Crystal record: MnCu3 (Cmmm)

The starting structure is that of Cu (Fm-3m), with 1/4 of the Cu replaced by Mn in one ordered arrangement.

PBEsol: plane-wave DFT (GPAW), gave the structure
SevenNet-0: machine-learned potential, relaxed for itself

Computing times, on virtual CPUs of a shared server
Method | k-points | One run
PBEsol (GPAW) | 8×8×13 | 3.5 min on 2 CPUs
SevenNet-0 | n/a | under 1 s on 1 CPU
One run is the wall time to compute the 4-atom cell from scratch, at fixed geometry with those k-points, plus any analysis of its bands, orbitals and charges, which differs between methods.

The density of states is a broadened average over interpolated bands, and can be 20% or more from the value at the Fermi level itself. The formation energy's elemental references include antiferromagnetic fcc Mn. The Fermi velocity is from interpolated bands, which at times puts it 10 to 20% too low. Bulk MnCu3 was computed with parallel spins. At its relaxed geometry under PBEsol, the lower of two antiparallel starts ends about 25 meV per magnetic atom lower, so the moment, gap and stability given are not the ground state's.

The crystal is orthorhombic (Cmmm). Its primitive cell in POSCAR format:
MnCu3
1.0
-3.5758 0 2.5824
3.5758 0 2.5824
0 2.5849 0
Mn Cu
1 3
Direct
0 0 0
0.5 0 0.5
0 0.5 0.5
0.5 0.5 0

Formation energy (eV/atom): PBEsol gives 0.167, SevenNet-0 gives 0.145
Spin moment per atom (μB): PBEsol gives 0.89
Volume per atom (Å³): PBEsol gives 11.93, SevenNet-0 gives 12.40
Bulk modulus (GPa): SevenNet-0 gives 75
Density of states at E_F (states/eV per atom): PBEsol gives 0.47
Mean Fermi velocity (10⁵ m/s): PBEsol gives 4.3

It has no band gap in PBEsol, and the states at the Fermi level are mainly Mn d and Cu d.

At 0 K, SevenNet-0 finds no imaginary vibration in a supercell of 64 atoms. In PBEsol it is unstable against its elements.